Relaxed structures: InBP2

In InBP2, one In atom in 7 was replaced by Hg or Pb. All runs used one cell of 28 atoms, in which the atoms and the lattice relaxed.

Hg substituting for In in InBP2 (R3m), 1 in 7, relaxed in PBE (GPAW):
{"group": "R3", "cell": {"a": 9.621, "c": 19.111}, "sites": [["B", "3a", 0, 0, 0.6228], ["B", "9b", 0.047, 0.8094, 0.2896], ["B", "9b", 0.1441, 0.4298, 0.6211], ["Hg", "3a", 0, 0, 0.1108], ["In", "9b", 0.0513, 0.8088, 0.788], ["In", "9b", 0.1457, 0.4239, 0.1216], ["P", "3a", 0, 0, 0.5207], ["P", "3a", 0, 0, 0.9841], ["P", "9b", 0.0441, 0.8153, 0.1885], ["P", "9b", 0.0483, 0.8092, 0.6544], ["P", "9b", 0.1431, 0.4256, 0.5192], ["P", "9b", 0.1431, 0.4275, 0.988]]}

Pb substituting for In in InBP2 (R3m), 1 in 7, relaxed in PBE (GPAW):
{"group": "R3", "cell": {"a": 9.702, "c": 19.176}, "sites": [["B", "3a", 0, 0, 0.3772], ["B", "9b", 0.0473, 0.2376, 0.0466], ["B", "9b", 0.1427, 0.714, 0.3761], ["In", "9b", 0.0496, 0.2377, 0.5458], ["In", "9b", 0.1453, 0.7154, 0.879], ["P", "3a", 0, 0, 0.0229], ["P", "3a", 0, 0, 0.4792], ["P", "9b", 0.049, 0.2408, 0.1478], ["P", "9b", 0.0495, 0.2387, 0.6792], ["P", "9b", 0.137, 0.7141, 0.4771], ["P", "9b", 0.1428, 0.7147, 0.0122], ["Pb", "3a", 0, 0, 0.879]]}
